Crystal record: BaCa3W2O6F8 (P1)

This crystal was modelled from Ba2WO3F4 (Cc) by replacing 75% of the Ba by Ca in an ordered pattern.

Method
The geometry is from PBEsol (VASP, 520 eV cutoff). Single-point runs followed with the hybrid HSE06 (VASP).

Computing times, on virtual CPUs of a shared Intel Xeon server
Method | k-points | One run
PBEsol (VASP) | 3×3×4 | not given
r2SCAN (GPAW) | 3×3×4 | 20 min on 8 CPUs
HSE06 (VASP) | 2×2×2 | not given
One run is the wall time to compute the 20-atom cell from scratch, at fixed geometry with those k-points, plus any analysis of its bands, orbitals and charges, which differs between methods.

An atom moved by 1.7 Å as the cell relaxed, so its bonds may not be those that it was built with. The cell's proportions changed by 27% as it relaxed. Spin-orbit coupling is left out of the properties listed below, though the crystal holds W.

Structure
The crystal is triclinic (P1). Its primitive cell in fractional coordinates:
a, b, c = 7.116, 6.856, 7.113 Å; α, β, γ = 113.22°, 114.08°, 91.51°
O 0.6588 0.3087 0.0679
O 0.6745 0.5523 0.6985
O 0.2945 0.6582 0.5102
O 0.2501 0.0844 0.7944
O 0.3566 0.489 0.8176
O 0.3901 0.2849 0.2533
F 0.8162 0.1347 0.5276
F 0.1374 0.8326 0.0422
F 0.1016 0.4143 0.9843
F 0.089 0.2558 0.3891
F 0.7537 0.8828 0.1051
F 0.9188 0.7314 0.5365
F 0.4932 0.6575 0.2593
F 0.4286 0.1267 0.5293
Ba 0.8612 0.0342 0.8672
Ca 0.062 0.893 0.3888
Ca 0.98 0.489 0.6727
Ca 0.5 0.9512 0.2079
W 0.4005 0.4429 0.5512
W 0.4023 0.3454 0.0146

Properties
Property | Method and value
Band gap (eV) | PBEsol gives 3.67, HSE06 gives 5.22
Formation energy (eV/atom) | PBEsol gives −3.169
Volume per atom (Å³) | PBEsol gives 14.19

In PBEsol the gap is nearly direct; the valence edge is mainly O p; the conduction edge is mainly W d.

Stability
At 0 K, the machine-learned potential PET-OMAD-S finds no imaginary vibration in a supercell of 40 atoms.